WTaMoRu (P4mm)

This crystal was derived from TiTaMoRu (P4mm) by replacing Ti by W.

Method
The geometry is from r2SCAN (our DFT code, 500 eV cutoff) under symmetry constraints. Values from PBEsol (our DFT code) follow a separate relaxation.

Computing times, on virtual CPUs of a shared Intel Xeon server
Method | k-points | One run
r2SCAN (our DFT code) | 12×12×6 | 78 s on 1 CPU
PBEsol (our DFT code) | 12×12×6 | 49 s on 1 CPU
TPSS (Quantum ESPRESSO) | 12×12×6 | not given
MS0 (VASP) | 12×12×6 | not given
HSE06 (our DFT code) | 10×10×5 | 64 s on 4 CPUs
One run is the wall time to compute the 4-atom cell from scratch, at fixed geometry with those k-points, plus any analysis of its bands, orbitals and charges, which differs between methods.

The plasma energy is the unscreened one, from the bands' slopes on the Fermi surface, which was sampled on a fine grid of its own, and not on the k-mesh. It is not the plasmon's energy, which is shifted by transitions between bands. Among metals that have been measured, Drude fits to optical data mostly come within 10% of such values for simple and noble metals. They are up to about 40% lower for transition metals and their compounds, and lower still for strongly correlated ones. The mean over directions is a root mean square. Spin-orbit coupling can matter with Ta and W: in tests on metals with 5d elements, it lowered the plasma energy by 5% typically and 17% at most. The resistivity is only the part that phonons cause in a perfect, ordered crystal, by the Boltzmann equation with harmonic phonons and no thermal expansion. In tests, half of 74 compounds measured 1.1 to 2 times r2SCAN's value, or 1.2 to 2.1 times PBEsol's, in part from their defects. A quarter measured more, carbides often several times as much, and a few about a third less than was computed. Spin-orbit coupling is left out, and can matter with Ta or W: in tests with Ta, W, Re, Ir and Pt, leaving it out put the resistivity 4 to 36% low. The mean over directions is the inverse of the mean conductivity, and is near a polycrystal's value.

Structure
The crystal is tetragonal, P4mm (No. 99), with a = 3.153 Å, c = 6.329 Å. Its sites are W 1a (0, 0, 0.990); Mo 1b (1/2, 1/2, 0.756); Ru 1b (1/2, 1/2, 0.253); Ta 1a (0, 0, 0.501).

Properties
Property | Method and value
Formation energy (eV/atom) | r2SCAN gives −0.121, PBEsol gives −0.095
Volume per atom (Å³) | r2SCAN gives 15.73, PBEsol gives 15.48
Resistivity from phonons at 300 K (mean over directions), in μΩ cm | r2SCAN gives 44.2, PBEsol gives 52.5
Drude plasma energy (mean over directions), in eV | r2SCAN gives 4.02, PBEsol gives 4.14

It has no band gap in r2SCAN, and the states at the Fermi level are mainly W d and Ru d. It has none in HSE06 either.

Stability
At 0 K, r2SCAN finds no imaginary vibration in a supercell of 128 atoms.